Relaxed structures: TaNb2W3

In TaNb2W3, a fraction x of the Ta atoms was replaced by Mo. Every composition used one cell of 12 atoms with 2 of these sites, and the atoms and the lattice relaxed.

TaNb2W3 (P4/mmm), relaxed in SG4 (VASP):
{"group": "P4/mmm", "cell": {"a": 3.206, "c": 9.652}, "sites": [["Nb", "2g", 0, 0, 0.3333], ["Ta", "1a", 0, 0, 0], ["W", "1d", 0.5, 0.5, 0.5], ["W", "2h", 0.5, 0.5, 0.1672]]}

TaNb2W3 (P4/mmm), relaxed in TPSS (VASP):
{"group": "P4/mmm", "cell": {"a": 3.22, "c": 9.699}, "sites": [["Nb", "2g", 0, 0, 0.3331], ["Ta", "1a", 0, 0, 0], ["W", "1d", 0.5, 0.5, 0.5], ["W", "2h", 0.5, 0.5, 0.1663]]}

TaNb2W3 (P4/mmm), relaxed in HISS+SOC (our DFT code):
{"group": "P4/mmm", "cell": {"a": 3.215, "c": 9.667}, "sites": [["Nb", "2g", 0, 0, 0.3332], ["Ta", "1a", 0, 0, 0], ["W", "1d", 0.5, 0.5, 0.5], ["W", "2h", 0.5, 0.5, 0.1676]]}

TaMoNb4W6 (I4/mmm), relaxed in PBEsol (our DFT code):
{"group": "I4/mmm", "cell": {"a": 4.521, "c": 19.167}, "sites": [["Mo", "2a", 0, 0, 0], ["Nb", "4e", 0, 0, 0.1667], ["Nb", "4e", 0, 0, 0.3342], ["Ta", "2b", 0, 0, 0.5], ["W", "4d", 0, 0.5, 0.25], ["W", "8g", 0, 0.5, 0.0821]]}

TaMoNb4W6 (I4/mmm), relaxed in SG4 (VASP):
{"group": "I4/mmm", "cell": {"a": 4.524, "c": 19.174}, "sites": [["Mo", "2a", 0, 0, 0], ["Nb", "4e", 0, 0, 0.1667], ["Nb", "4e", 0, 0, 0.3342], ["Ta", "2b", 0, 0, 0.5], ["W", "4d", 0, 0.5, 0.25], ["W", "8g", 0, 0.5, 0.0822]]}

TaMoNb4W6 (I4/mmm), relaxed in optB88-vdW (VASP):
{"group": "I4/mmm", "cell": {"a": 4.566, "c": 19.368}, "sites": [["Mo", "2a", 0, 0, 0], ["Nb", "4e", 0, 0, 0.1667], ["Nb", "4e", 0, 0, 0.3343], ["Ta", "2b", 0, 0, 0.5], ["W", "4d", 0, 0.5, 0.25], ["W", "8g", 0, 0.5, 0.0819]]}

TaMoNb4W6 (I4/mmm), relaxed in TPSS (VASP):
{"group": "I4/mmm", "cell": {"a": 4.545, "c": 19.264}, "sites": [["Mo", "2a", 0, 0, 0], ["Nb", "4e", 0, 0, 0.1666], ["Nb", "4e", 0, 0, 0.3343], ["Ta", "2b", 0, 0, 0.5], ["W", "4d", 0, 0.5, 0.25], ["W", "8g", 0, 0.5, 0.0818]]}

TaMoNb4W6 (I4/mmm), relaxed in HSE06 (our DFT code):
{"group": "I4/mmm", "cell": {"a": 4.536, "c": 19.218}, "sites": [["Mo", "2a", 0, 0, 0], ["Nb", "4e", 0, 0, 0.167], ["Nb", "4e", 0, 0, 0.3345], ["Ta", "2b", 0, 0, 0.5], ["W", "4d", 0, 0.5, 0.25], ["W", "8g", 0, 0.5, 0.082]]}

TaMoNb4W6 (I4/mmm), relaxed in HISS+SOC (our DFT code):
{"group": "I4/mmm", "cell": {"a": 4.534, "c": 19.198}, "sites": [["Mo", "2a", 0, 0, 0], ["Nb", "4e", 0, 0, 0.1671], ["Nb", "4e", 0, 0, 0.3345], ["Ta", "2b", 0, 0, 0.5], ["W", "4d", 0, 0.5, 0.25], ["W", "8g", 0, 0.5, 0.082]]}

MoNb2W3 (P4/mmm), relaxed in PBEsol (our DFT code):
{"group": "P4/mmm", "cell": {"a": 3.181, "c": 9.579}, "sites": [["Mo", "1a", 0, 0, 0], ["Nb", "2g", 0, 0, 0.3321], ["W", "1d", 0.5, 0.5, 0.5], ["W", "2h", 0.5, 0.5, 0.1616]]}

MoNb2W3 (P4/mmm), relaxed in SG4 (VASP):
{"group": "P4/mmm", "cell": {"a": 3.183, "c": 9.585}, "sites": [["Mo", "1a", 0, 0, 0], ["Nb", "2g", 0, 0, 0.3322], ["W", "1d", 0.5, 0.5, 0.5], ["W", "2h", 0.5, 0.5, 0.1617]]}

MoNb2W3 (P4/mmm), relaxed in optB88-vdW (VASP):
{"group": "P4/mmm", "cell": {"a": 3.212, "c": 9.68}, "sites": [["Mo", "1a", 0, 0, 0], ["Nb", "2g", 0, 0, 0.332], ["W", "1d", 0.5, 0.5, 0.5], ["W", "2h", 0.5, 0.5, 0.1611]]}

MoNb2W3 (P4/mmm), relaxed in HSE06 (our DFT code):
{"group": "P4/mmm", "cell": {"a": 3.189, "c": 9.613}, "sites": [["Mo", "1a", 0, 0, 0], ["Nb", "2g", 0, 0, 0.3324], ["W", "1d", 0.5, 0.5, 0.5], ["W", "2h", 0.5, 0.5, 0.1608]]}

MoNb2W3 (P4/mmm), relaxed in HISS+SOC (our DFT code):
{"group": "P4/mmm", "cell": {"a": 3.189, "c": 9.605}, "sites": [["Mo", "1a", 0, 0, 0], ["Nb", "2g", 0, 0, 0.3323], ["W", "1d", 0.5, 0.5, 0.5], ["W", "2h", 0.5, 0.5, 0.1604]]}
